Na2HfTeO6 (R-3)

Na2HfTeO6 was derived from Na2TiTeO6 (R-3) by replacing Ti by Hf.

Method
HSE06: hybrid DFT (our DFT code), gave the structure
r2SCAN: meta-GGA DFT (our DFT code), relaxed for itself
CAM-B3LYP+SOC: hybrid DFT (our DFT code), relaxed for itself
MACE-MPA-0: machine-learned potential, relaxed for itself

Computing times, on virtual CPUs of a shared AMD EPYC server
Method | k-points | One run
HSE06 (our DFT code) | 6×6×6 | 98 s on 4 CPUs
r2SCAN (our DFT code) | 6×6×6 | 41 s on 1 CPU
TPSS (VASP) | 6×6×6 | not given
TASK (VASP) | 6×6×6 | not given
CAM-B3LYP+SOC (our DFT code) | 3×3×3 | 3.4 min on 2 CPUs
HSE06+BSE (VASP) | 7×7×7 | not given
MACE-MPA-0 | n/a | under 1 s on 1 CPU
One run is the wall time to compute the 10-atom cell from scratch, at fixed geometry with those k-points, plus any analysis of its bands, orbitals and charges, which differs between methods. Semilocal runs correct the energies, forces and stresses of CAM-B3LYP+SOC (our DFT code) for a coarse k-mesh, and a single run's time leaves them out. The time of a method with +BSE in its name includes its semilocal bands and screening, but not the run whose gap it borrows.

The CAM-B3LYP+SOC k-mesh misses a band edge, which was reached by a step of 0.49 eV along the r2SCAN bands. CAM-B3LYP is a long-range-corrected hybrid that was made for molecules, and leaves out a solid's screening. CAM-B3LYP typically makes a semiconductor's gap 2.5 eV too wide.

Structure
The crystal is trigonal (R-3). Its primitive cell in fractional coordinates:
a, b, c = 5.531, 5.531, 5.531 Å; α, β, γ = 59.65°, 59.65°, 59.65°
O 0.192 0.3287 0.7376
O 0.8079 0.6713 0.2624
O 0.3287 0.7376 0.192
O 0.6713 0.2624 0.8079
O 0.7376 0.192 0.3287
O 0.2624 0.8079 0.6713
Na 0.7484 0.7484 0.7484
Na 0.2516 0.2516 0.2516
Hf 0 0 0
Te 0.5 0.5 0.5

Na has 3 O at 2.38 Å; Hf has 6 O at 2.07 Å; Te has 6 O at 1.91 Å.

Properties
Property | Method and value
Band gap (eV) | HSE06 gives 4.96, r2SCAN gives 3.72, CAM-B3LYP+SOC gives 8.27
Formation energy (eV/atom) | HSE06 gives −2.109, r2SCAN gives −2.264, MACE-MPA-0 gives −2.237
Volume per atom (Å³) | HSE06 gives 11.87, r2SCAN gives 11.87, CAM-B3LYP+SOC gives 11.81, MACE-MPA-0 gives 12.25
Bulk modulus (GPa) | CAM-B3LYP+SOC gives 154, MACE-MPA-0 gives 126
Harmonic-mean electron mass (m_e) | r2SCAN gives 0.524
Harmonic-mean hole mass (m_e) | r2SCAN gives 3.04

In HSE06 the gap is indirect. Excitons were added by the Bethe-Salpeter equation (HSE06+BSE, in VASP), on r2SCAN bands moved rigidly to the gap of HSE06. In tests, such excitons' binding energies lay 10 to 90% above those of published calculations. The ions are held still. In a polar crystal their screening weakens the real binding, at times severalfold if it is well under 1 eV. The equation's k-mesh and limited bands can put its refractive index 5% off, or 10% near the absorption edge. HSE06's gap is often 1 to 3 eV too narrow in a wide-gap crystal, and about 1 eV in a thin film, which puts the excitons too low by as much, and an index up to 15% too high. In HSE06+BSE, the lowest direct exciton's binding energy is 0.79 eV and the mean refractive index at 589 nm is 1.91. The binding energy counts from the smallest direct gap, and that exciton is dark or weak.

Stability
At 0 K, HSE06 finds no imaginary vibration at the zone centre.